Cubic Pd4Al3Ga from first principles

Pd4Al3Ga was modelled from PdAl (Pm-3m) by replacing 25% of the Al by Ga in an ordered pattern.

Method
Our DFT code relaxed the cell in r2SCAN, with our DFT code's soft PAW datasets, plane waves to 500 eV, Gaussian smearing of 0.1 eV. A copy was also relaxed with the hybrid HSE06 (our DFT code), PBEsol (our DFT code) and the machine-learned potential MACE-MPA-0.

Computing times, on virtual CPUs of a shared AMD EPYC server
Method | k-points | One run
r2SCAN (our DFT code) | 8×8×8 | 28 s on 1 CPU
PBEsol (our DFT code) | 8×8×8 | 17 s on 1 CPU
r2SCAN+rVV10 (our DFT code) | 8×8×8 | 16 s on 1 CPU
MS-PBEl (VASP) | 8×8×8 | not given
HSE06 (our DFT code) | 7×7×7 | 31 s on 6 CPUs
MACE-MPA-0 | n/a | under 1 s on 1 CPU
One run is the wall time to compute the 8-atom cell from scratch, at fixed geometry with those k-points, plus any analysis of its bands, orbitals and charges, which differs between methods.

HSE06 tends to make a metal's bands too wide and its moments too large, so a GGA is often nearer to measurement. The density of states is a broadened average over interpolated bands, and can be 20% or more from the value at the Fermi level itself.

Structure
data_Pd4Al3Ga
_symmetry_space_group_name_H-M 'Im-3m'
_symmetry_Int_Tables_number 229
_cell_length_a 6.112
_cell_length_b 6.112
_cell_length_c 6.112
_cell_angle_alpha 90
_cell_angle_beta 90
_cell_angle_gamma 90
loop_
_atom_site_label
_atom_site_fract_x
_atom_site_fract_y
_atom_site_fract_z
Ga1 0 0 0
Al1 0 0 0.5
Pd1 0.25 0.25 0.25

Stability
At 0 K, r2SCAN finds no imaginary vibration at the zone centre. Its r2SCAN energy of mixing from PdAl and PdGa in the Pm-3m structure is +3 meV/atom.

Properties
Property | Method and value
Formation energy (eV/atom) | r2SCAN gives −0.813, HSE06 gives −0.969, PBEsol gives −0.821, MACE-MPA-0 gives −0.798
Volume per atom (Å³) | r2SCAN gives 14.27, HSE06 gives 14.29, PBEsol gives 14.13, MACE-MPA-0 gives 14.46
Bulk modulus (GPa) | HSE06 gives 165, PBEsol gives 170, MACE-MPA-0 gives 145
Density of states within 0.4 eV of E_F (states/eV per atom) | r2SCAN gives 0.29, HSE06 gives 0.26, PBEsol gives 0.31

It has no band gap in r2SCAN, and the states at the Fermi level are mainly Al p and Pd d. It has none in HSE06 either.